Relaxed structures: MgY2ScC

In MgY2ScC, one Sc atom in 6 was replaced by Cd or Hf. All runs used one cell of 30 atoms, in which the atoms and the lattice relaxed.

MgY2ScC (P4/mmm), relaxed in PBEsol:
{"group": "P4/mmm", "cell": {"a": 4.984, "c": 4.48}, "sites": [["C", "1b", 0, 0, 0.5], ["Mg", "1c", 0.5, 0.5, 0], ["Sc", "1a", 0, 0, 0], ["Y", "2e", 0, 0.5, 0.5]]}

MgY2ScC (P4/mmm), relaxed in r2SCAN+rVV10:
{"group": "P4/mmm", "cell": {"a": 5.029, "c": 4.523}, "sites": [["C", "1b", 0, 0, 0.5], ["Mg", "1c", 0.5, 0.5, 0], ["Sc", "1a", 0, 0, 0], ["Y", "2e", 0, 0.5, 0.5]]}

MgY2ScC (P4/mmm), relaxed in HSE06:
{"group": "P4/mmm", "cell": {"a": 5.042, "c": 4.522}, "sites": [["C", "1b", 0, 0, 0.5], ["Mg", "1c", 0.5, 0.5, 0], ["Sc", "1a", 0, 0, 0], ["Y", "2e", 0, 0.5, 0.5]]}

MgY2ScC (P4/mmm), relaxed in HISS:
{"group": "P4/mmm", "cell": {"a": 5.045, "c": 4.519}, "sites": [["C", "1b", 0, 0, 0.5], ["Mg", "1c", 0.5, 0.5, 0], ["Sc", "1a", 0, 0, 0], ["Y", "2e", 0, 0.5, 0.5]]}

Cd substituting for Sc in MgY2ScC (P4/mmm), 1 in 6, relaxed in r2SCAN:
{"group": "I4/mmm", "cell": {"a": 7.124, "c": 27.074}, "sites": [["C", "4e", 0, 0, 0.0848], ["C", "4e", 0, 0, 0.2496], ["C", "4e", 0, 0, 0.4163], ["Cd", "2a", 0, 0, 0], ["Mg", "4c", 0, 0.5, 0], ["Mg", "8g", 0, 0.5, 0.1655], ["Sc", "2b", 0, 0, 0.5], ["Sc", "4e", 0, 0, 0.1654], ["Sc", "4e", 0, 0, 0.3335], ["Y", "8f", 0.25, 0.25, 0.25], ["Y", "16m", 0.2495, 0.2495, 0.4183]]}

Cd substituting for Sc in MgY2ScC (P4/mmm), 1 in 6, relaxed in PBEsol:
{"group": "I4/mmm", "cell": {"a": 7.045, "c": 26.739}, "sites": [["C", "4e", 0, 0, 0.0843], ["C", "4e", 0, 0, 0.2494], ["C", "4e", 0, 0, 0.4162], ["Cd", "2a", 0, 0, 0], ["Mg", "4c", 0, 0.5, 0], ["Mg", "8g", 0, 0.5, 0.1655], ["Sc", "2b", 0, 0, 0.5], ["Sc", "4e", 0, 0, 0.1651], ["Sc", "4e", 0, 0, 0.3332], ["Y", "8f", 0.25, 0.25, 0.25], ["Y", "16m", 0.2494, 0.2494, 0.4183]]}

Cd substituting for Sc in MgY2ScC (P4/mmm), 1 in 6, relaxed in r2SCAN+rVV10:
{"group": "I4/mmm", "cell": {"a": 7.106, "c": 27.007}, "sites": [["C", "4e", 0, 0, 0.0847], ["C", "4e", 0, 0, 0.2495], ["C", "4e", 0, 0, 0.4163], ["Cd", "2a", 0, 0, 0], ["Mg", "4c", 0, 0.5, 0], ["Mg", "8g", 0, 0.5, 0.1655], ["Sc", "2b", 0, 0, 0.5], ["Sc", "4e", 0, 0, 0.1654], ["Sc", "4e", 0, 0, 0.3335], ["Y", "8f", 0.25, 0.25, 0.25], ["Y", "16m", 0.2496, 0.2496, 0.4184]]}

Cd substituting for Sc in MgY2ScC (P4/mmm), 1 in 6, relaxed in HSE06:
{"group": "I4/mmm", "cell": {"a": 7.121, "c": 27.019}, "sites": [["C", "4e", 0, 0, 0.0848], ["C", "4e", 0, 0, 0.2497], ["C", "4e", 0, 0, 0.4163], ["Cd", "2a", 0, 0, 0], ["Mg", "4c", 0, 0.5, 0], ["Mg", "8g", 0, 0.5, 0.1657], ["Sc", "2b", 0, 0, 0.5], ["Sc", "4e", 0, 0, 0.1654], ["Sc", "4e", 0, 0, 0.3335], ["Y", "8f", 0.25, 0.25, 0.25], ["Y", "16m", 0.2495, 0.2495, 0.4181]]}

Cd substituting for Sc in MgY2ScC (P4/mmm), 1 in 6, relaxed in HISS:
{"group": "I4/mmm", "cell": {"a": 7.12, "c": 27.018}, "sites": [["C", "4e", 0, 0, 0.0848], ["C", "4e", 0, 0, 0.2497], ["C", "4e", 0, 0, 0.4162], ["Cd", "2a", 0, 0, 0], ["Mg", "4c", 0, 0.5, 0], ["Mg", "8g", 0, 0.5, 0.1656], ["Sc", "2b", 0, 0, 0.5], ["Sc", "4e", 0, 0, 0.1654], ["Sc", "4e", 0, 0, 0.3337], ["Y", "8f", 0.25, 0.25, 0.25], ["Y", "16m", 0.2497, 0.2497, 0.4185]]}

Hf substituting for Sc in MgY2ScC (P4/mmm), 1 in 6, relaxed in r2SCAN:
{"group": "I4/mmm", "cell": {"a": 7.134, "c": 27.093}, "sites": [["C", "4e", 0, 0, 0.0814], ["C", "4e", 0, 0, 0.2496], ["C", "4e", 0, 0, 0.4168], ["Hf", "2a", 0, 0, 0], ["Mg", "4c", 0, 0.5, 0], ["Mg", "8g", 0, 0.5, 0.1665], ["Sc", "2b", 0, 0, 0.5], ["Sc", "4e", 0, 0, 0.1669], ["Sc", "4e", 0, 0, 0.3332], ["Y", "8f", 0.25, 0.25, 0.25], ["Y", "16m", 0.2493, 0.2493, 0.4168]]}

Hf substituting for Sc in MgY2ScC (P4/mmm), 1 in 6, relaxed in PBEsol:
{"group": "I4/mmm", "cell": {"a": 7.05, "c": 26.823}, "sites": [["C", "4e", 0, 0, 0.0817], ["C", "4e", 0, 0, 0.2496], ["C", "4e", 0, 0, 0.4167], ["Hf", "2a", 0, 0, 0], ["Mg", "4c", 0, 0.5, 0], ["Mg", "8g", 0, 0.5, 0.1665], ["Sc", "2b", 0, 0, 0.5], ["Sc", "4e", 0, 0, 0.1669], ["Sc", "4e", 0, 0, 0.3332], ["Y", "8f", 0.25, 0.25, 0.25], ["Y", "16m", 0.2494, 0.2494, 0.4168]]}

Hf substituting for Sc in MgY2ScC (P4/mmm), 1 in 6, relaxed in r2SCAN+rVV10:
{"group": "I4/mmm", "cell": {"a": 7.115, "c": 27.04}, "sites": [["C", "4e", 0, 0, 0.0814], ["C", "4e", 0, 0, 0.2496], ["C", "4e", 0, 0, 0.4168], ["Hf", "2a", 0, 0, 0], ["Mg", "4c", 0, 0.5, 0], ["Mg", "8g", 0, 0.5, 0.1665], ["Sc", "2b", 0, 0, 0.5], ["Sc", "4e", 0, 0, 0.1668], ["Sc", "4e", 0, 0, 0.3332], ["Y", "8f", 0.25, 0.25, 0.25], ["Y", "16m", 0.2493, 0.2493, 0.4168]]}

Hf substituting for Sc in MgY2ScC (P4/mmm), 1 in 6, relaxed in HSE06:
{"group": "I4/mmm", "cell": {"a": 7.133, "c": 27.032}, "sites": [["C", "4e", 0, 0, 0.0816], ["C", "4e", 0, 0, 0.2496], ["C", "4e", 0, 0, 0.4168], ["Hf", "2a", 0, 0, 0], ["Mg", "4c", 0, 0.5, 0], ["Mg", "8g", 0, 0.5, 0.1665], ["Sc", "2b", 0, 0, 0.5], ["Sc", "4e", 0, 0, 0.167], ["Sc", "4e", 0, 0, 0.3332], ["Y", "8f", 0.25, 0.25, 0.25], ["Y", "16m", 0.2492, 0.2492, 0.4168]]}

Hf substituting for Sc in MgY2ScC (P4/mmm), 1 in 6, relaxed in HISS:
{"group": "I4/mmm", "cell": {"a": 7.136, "c": 27.018}, "sites": [["C", "4e", 0, 0, 0.0815], ["C", "4e", 0, 0, 0.2496], ["C", "4e", 0, 0, 0.4169], ["Hf", "2a", 0, 0, 0], ["Mg", "4c", 0, 0.5, 0], ["Mg", "8g", 0, 0.5, 0.1664], ["Sc", "2b", 0, 0, 0.5], ["Sc", "4e", 0, 0, 0.167], ["Sc", "4e", 0, 0, 0.3332], ["Y", "8f", 0.25, 0.25, 0.25], ["Y", "16m", 0.2492, 0.2492, 0.4169]]}
